Relaxed structures: YLuF6

In YLuF6, every Y atom was replaced by Sc or La. Each began in the structure of YLuF6, and the atoms and the lattice relaxed within its symmetry.

YLuF6 (P2/m), relaxed in r2SCAN (our DFT code):
{"group": "P2/m", "cell": {"a": 4.308, "b": 3.901, "c": 6.756, "beta": 90.03}, "sites": [["F", "1a", 0, 0, 0], ["F", "1f", 0, 0.5, 0.5], ["F", "2m", 0.3896, 0, 0.6636], ["F", "2n", 0.3929, 0.5, 0.1699], ["Lu", "1h", 0.5, 0.5, 0.5], ["Y", "1d", 0.5, 0, 0]]}

YLuF6 (P2/m), relaxed in PBE (SIESTA):
{"group": "P2/m", "cell": {"a": 4.334, "b": 3.944, "c": 6.833, "beta": 90.01}, "sites": [["F", "1a", 0, 0, 0], ["F", "1f", 0, 0.5, 0.5], ["F", "2m", 0.391, 0, 0.6642], ["F", "2n", 0.3938, 0.5, 0.1692], ["Lu", "1h", 0.5, 0.5, 0.5], ["Y", "1d", 0.5, 0, 0]]}

ScLuF6 (P2/m), relaxed in r2SCAN (our DFT code):
{"group": "P2/m", "cell": {"a": 4.166, "b": 3.786, "c": 6.537, "beta": 90.22}, "sites": [["F", "1a", 0, 0, 0], ["F", "1f", 0, 0.5, 0.5], ["F", "2m", 0.3921, 0, 0.6748], ["F", "2n", 0.3821, 0.5, 0.1593], ["Lu", "1h", 0.5, 0.5, 0.5], ["Sc", "1d", 0.5, 0, 0]]}

ScLuF6 (P2/m), relaxed in PBE (SIESTA):
{"group": "P2/m", "cell": {"a": 4.196, "b": 3.832, "c": 6.613, "beta": 90.21}, "sites": [["F", "1a", 0, 0, 0], ["F", "1f", 0, 0.5, 0.5], ["F", "2m", 0.3928, 0, 0.6751], ["F", "2n", 0.3825, 0.5, 0.1592], ["Lu", "1h", 0.5, 0.5, 0.5], ["Sc", "1d", 0.5, 0, 0]]}

LaLuF6 (P2/m), relaxed in PBEsol (our DFT code):
{"group": "P2/m", "cell": {"a": 4.462, "b": 4.014, "c": 6.959, "beta": 90.39}, "sites": [["F", "1a", 0, 0, 0], ["F", "1f", 0, 0.5, 0.5], ["F", "2m", 0.3874, 0, 0.6538], ["F", "2n", 0.3966, 0.5, 0.1826], ["La", "1d", 0.5, 0, 0], ["Lu", "1h", 0.5, 0.5, 0.5]]}

LaLuF6 (P2/m), relaxed in PBE (SIESTA):
{"group": "P2/m", "cell": {"a": 4.501, "b": 4.065, "c": 7.041, "beta": 90.36}, "sites": [["F", "1a", 0, 0, 0], ["F", "1f", 0, 0.5, 0.5], ["F", "2m", 0.3878, 0, 0.6543], ["F", "2n", 0.3969, 0.5, 0.1818], ["La", "1d", 0.5, 0, 0], ["Lu", "1h", 0.5, 0.5, 0.5]]}

ScLuF6 (P2/m), held on the lattice of YLuF6, relaxed in PBEsol (our DFT code):
{"group": "P2/m", "cell": {"a": 4.295, "b": 3.892, "c": 6.741, "beta": 90.02}, "sites": [["F", "1a", 0, 0, 0], ["F", "1f", 0, 0.5, 0.5], ["F", "2m", 0.418, 0, 0.6742], ["F", "2n", 0.4077, 0.5, 0.1603], ["Lu", "1h", 0.5, 0.5, 0.5], ["Sc", "1d", 0.5, 0, 0]]}

ScLuF6 (P2/m), held on the lattice of YLuF6, relaxed in r2SCAN (our DFT code):
{"group": "P2/m", "cell": {"a": 4.308, "b": 3.901, "c": 6.757, "beta": 90.02}, "sites": [["F", "1a", 0, 0, 0], ["F", "1f", 0, 0.5, 0.5], ["F", "2m", 0.4166, 0, 0.674], ["F", "2n", 0.4064, 0.5, 0.1604], ["Lu", "1h", 0.5, 0.5, 0.5], ["Sc", "1d", 0.5, 0, 0]]}

ScLuF6 (P2/m), held on the lattice of YLuF6, relaxed in PBE (SIESTA):
{"group": "P2/m", "cell": {"a": 4.334, "b": 3.944, "c": 6.832, "beta": 90.02}, "sites": [["F", "1a", 0, 0, 0], ["F", "1f", 0, 0.5, 0.5], ["F", "2m", 0.4153, 0, 0.6742], ["F", "2n", 0.4052, 0.5, 0.1602], ["Lu", "1h", 0.5, 0.5, 0.5], ["Sc", "1d", 0.5, 0, 0]]}
